Relaxed structures: InGeBi

In InGeBi, every Bi atom was replaced by P, As or Sb. Each began in the structure of InGeBi, and the atoms and the lattice relaxed within its symmetry.

InGeP (Cm), unstable to distortion according to a learned potential, relaxed in LDA (CP2K):
{"group": "Cm", "cell": {"a": 4.747, "b": 4.66, "c": 5.801, "beta": 111.07}, "sites": [["Ge", "2a", 0.3271, 0, 0.5935], ["In", "2a", 0.431, 0.5, 0.0124], ["P", "2a", 0.2579, 0.5, 0.4259]]}

InGeSb (Cm), relaxed in PBEsol (our DFT code):
{"group": "Cm", "cell": {"a": 5.073, "b": 5.055, "c": 6.054, "beta": 113.56}, "sites": [["Ge", "2a", 0.3212, 0, 0.6513], ["In", "2a", 0.4972, 0.5, 0.9939], ["Sb", "2a", 0.1975, 0.5, 0.3866]]}

InGeSb (Cm), relaxed in HSE06 (our DFT code):
{"group": "Cm", "cell": {"a": 5.016, "b": 5.19, "c": 6.14, "beta": 111.22}, "sites": [["Ge", "2a", 0.3122, 0, 0.6399], ["In", "2a", 0.4978, 0.5, 0.9935], ["Sb", "2a", 0.2059, 0.5, 0.3983]]}

InGeSb (Cm), relaxed in LDA (CP2K):
{"group": "Cm", "cell": {"a": 5.057, "b": 5.036, "c": 6.018, "beta": 113.48}, "sites": [["Ge", "2a", 0.3211, 0, 0.6531], ["In", "2a", 0.4958, 0.5, 0.9922], ["Sb", "2a", 0.199, 0.5, 0.3865]]}

InGeSb (Cm), held on the lattice of InGeBi, relaxed in LDA (CP2K):
{"group": "Cm", "cell": {"a": 5.052, "b": 4.773, "c": 6.585, "beta": 112.11}, "sites": [["Ge", "2a", 0.3308, 0, 0.6603], ["In", "2a", 0.4917, 0.5, 0.9851], ["Sb", "2a", 0.1934, 0.5, 0.3864]]}
